Crystal record: Mg2Zn3CdO6 (Cm)

This crystal was built from MgZn2O3 (Cm; itself made from ZnO by substitution) by replacing 25% of the Zn by Cd in an ordered pattern.

How was it computed?
VASP relaxed the cell in LDA, with PBE PAW potentials (O, Mg, Zn, Cd), a 520 eV cutoff, Gaussian smearing of 0.02 eV. A copy was also relaxed with the machine-learned potential SevenNet-l3i5.

Computing times, on virtual CPUs of a shared server
Method | k-points | One run
LDA (VASP) | 8×6×8 | 3 min on 4 CPUs
SevenNet-l3i5 | n/a | 1 s on 1 CPU
One run is the wall time to compute the 12-atom cell from scratch, at fixed geometry with those k-points, plus any analysis of its bands, orbitals and charges, which differs between methods.

Where are the atoms?
data_Mg2Zn3CdO6
_symmetry_space_group_name_H-M 'Cm'
_symmetry_Int_Tables_number 8
_cell_length_a 17.111
_cell_length_b 3.259
_cell_length_c 5.207
_cell_angle_alpha 90
_cell_angle_beta 90.2
_cell_angle_gamma 90
loop_
_atom_site_label
_atom_site_fract_x
_atom_site_fract_y
_atom_site_fract_z
O1 0.554 0 0.0824
O2 0.1238 0 0.6353
O3 0.224 0 0.1236
O4 0.7784 0 0.6255
O5 0.8873 0 0.1173
O6 0.4335 0 0.625
Mg1 0.7767 0 0.0037
Mg2 0.4412 0 0.0016
Cd1 0.5536 0 0.5032
Zn1 0.1151 0 0.007
Zn2 0.2279 0 0.5001
Zn3 0.8845 0 0.4935

What does the calculation predict?
Property | LDA | SevenNet-l3i5
Band gap (eV) | 1.00 | n/a
Formation energy (eV/atom) | −2.050 | −1.752
Volume per atom (Å³) | 12.10 | 13.05
Bulk modulus (GPa) | n/a | 117

In LDA the gap is direct; the valence edge is mainly O p; the conduction edge is mainly O s and Zn s. Local-orbital PBE in the program CP2K has no result, as it failed a test of convergence.

What is known of its stability?
At 0 K, SevenNet-l3i5 finds no imaginary vibration in a supercell of 48 atoms. Its LDA energy of mixing from MgZn2O3 and MgCd2O3 in the Cm structure is +7 meV/atom.